Relaxed structures: K2LiMnF6

In K2LiMnF6, every K atom was replaced by Na, Rb or Cs. Each began in the structure of K2LiMnF6, and the atoms and the lattice relaxed within its symmetry.

Na2LiMnF6 (Fm-3m), spin-polarized, unstable to distortion according to a learned potential, relaxed in PBEsol (VASP):
{"group": "Fm-3m", "cell": {"a": 7.728}, "sites": [["F", "24e", 0, 0, 0.2474], ["Li", "4b", 0, 0, 0.5], ["Mn", "4a", 0, 0, 0], ["Na", "8c", 0.25, 0.25, 0.25]]}

Rb2LiMnF6 (Fm-3m), spin-polarized, unstable to distortion according to a learned potential, relaxed in PBEsol (VASP):
{"group": "Fm-3m", "cell": {"a": 8.163}, "sites": [["F", "24e", 0, 0, 0.2385], ["Li", "4b", 0, 0, 0.5], ["Mn", "4a", 0, 0, 0], ["Rb", "8c", 0.25, 0.25, 0.25]]}

Rb2LiMnF6 (Fm-3m), held on the lattice of K2LiMnF6, spin-polarized, relaxed in PBEsol (VASP):
{"group": "Fm-3m", "cell": {"a": 7.969}, "sites": [["F", "24e", 0, 0, 0.2425], ["Li", "4b", 0, 0, 0.5], ["Mn", "4a", 0, 0, 0], ["Rb", "8c", 0.25, 0.25, 0.25]]}
